YGa4BN6 (P3m1)

This crystal was derived from InGa4BN6 (P3m1; itself made from GaN by substitution) by replacing In by Y.

How was it computed?
The geometry is from PBEsol (VASP, 520 eV cutoff) under symmetry constraints. Single-point runs followed with the hybrid HSE06@PBE (GPAW).

Computing times, on virtual CPUs of a shared server
Method | k-points | One run
PBEsol (VASP) | 9×9×2 | not given
r2SCAN (GPAW) | 9×9×2 | 9.8 min on 2 CPUs
HSE06@PBE (GPAW) | 5×5×1 | 1.8 min on 2 CPUs
One run is the wall time to compute the 12-atom cell from scratch, at fixed geometry with those k-points, plus any analysis of its bands, orbitals and charges, which differs between methods.

A machine-learned potential finds that this structure, once disturbed, distorts and gains at least 194 meV per atom. The HSE06@PBE k-mesh misses a band edge, which was reached by a step of 0.22 eV along the PBEsol bands.

Where are the atoms?
{"space_group": "P3m1 (No. 156)", "abc_angstrom": [3.18, 3.18, 15.656], "angles": [90, 90, 120], "sites": [["B", "1a", 0, 0, 0.3575], ["N", "1b", 0.3333, 0.6667, 0.326], ["N", "1a", 0, 0, 0.1132], ["N", "1b", 0.3333, 0.6667, 0.6178], ["N", "1a", 0, 0, 0.4539], ["N", "1b", 0.3333, 0.6667, 0.9494], ["N", "1a", 0, 0, 0.7837], ["Ga", "1b", 0.3333, 0.6667, 0.4933], ["Ga", "1a", 0, 0, 0.6594], ["Ga", "1b", 0.3333, 0.6667, 0.8251], ["Ga", "1a", 0, 0, 0.9908], ["Y", "1b", 0.3333, 0.6667, 0.1798]]}

What does the calculation predict?
Method | Band gap (eV) | Formation energy (eV/atom) | Volume per atom (Å³) | Harmonic-mean electron mass (m_e)
PBEsol | 1.58 | −0.572 | 11.43 | 0.220
HSE06@PBE | 2.81 | n/a | n/a | n/a

In PBEsol the gap is indirect; the valence edge is mainly N p.

What is known of its stability?
At 0 K, the machine-learned potential MACE-MPA-0 finds it unstable, with imaginary vibration at the zone centre (down to 82i cm⁻¹).